Relaxed structures: Pt4Au3

A uniaxial stress strained Pt4Au3 along [0001]. Positive strain is tensile. Indices refer to the conventional cell of the ordered crystal (R3m). On the cubic axes of the simpler crystal in which Pt and Au aren't told apart, [0001] is of the type <111>. The atoms and the rest of the lattice relaxed, so that the only stress is the imposed one.

Pt4Au3 (R3m), +1% uniaxial strain along [0001], relaxed in LDA (VASP):
{"group": "R3m", "cell": {"a": 2.778, "c": 49.108}, "sites": [["Au", "3a", 0, 0, 0.2846], ["Au", "3a", 0, 0, 0.43], ["Au", "3a", 0, 0, 0.714], ["Pt", "3a", 0, 0, 0.1447], ["Pt", "3a", 0, 0, 0.5701], ["Pt", "3a", 0, 0, 0.8574], ["Pt", "3a", 0, 0, 0.9992]]}

Pt4Au3 (R3m), +2% uniaxial strain along [0001], relaxed in LDA (VASP):
{"group": "R3m", "cell": {"a": 2.769, "c": 49.594}, "sites": [["Au", "3a", 0, 0, 0.2845], ["Au", "3a", 0, 0, 0.4301], ["Au", "3a", 0, 0, 0.7139], ["Pt", "3a", 0, 0, 0.1448], ["Pt", "3a", 0, 0, 0.5701], ["Pt", "3a", 0, 0, 0.8574], ["Pt", "3a", 0, 0, 0.9992]]}

Pt4Au3 (R3m), +3% uniaxial strain along [0001], relaxed in LDA (VASP):
{"group": "R3m", "cell": {"a": 2.76, "c": 50.08}, "sites": [["Au", "3a", 0, 0, 0.2844], ["Au", "3a", 0, 0, 0.4303], ["Au", "3a", 0, 0, 0.7139], ["Pt", "3a", 0, 0, 0.1449], ["Pt", "3a", 0, 0, 0.57], ["Pt", "3a", 0, 0, 0.8574], ["Pt", "3a", 0, 0, 0.9991]]}

Pt4Au3 (R3m), +3% uniaxial strain along [0001], other dimensions held, relaxed in LDA (VASP):
{"group": "R3m", "cell": {"a": 2.787, "c": 50.08}, "sites": [["Au", "3a", 0, 0, 0.2844], ["Au", "3a", 0, 0, 0.4304], ["Au", "3a", 0, 0, 0.7139], ["Pt", "3a", 0, 0, 0.145], ["Pt", "3a", 0, 0, 0.5699], ["Pt", "3a", 0, 0, 0.8575], ["Pt", "3a", 0, 0, 0.999]]}
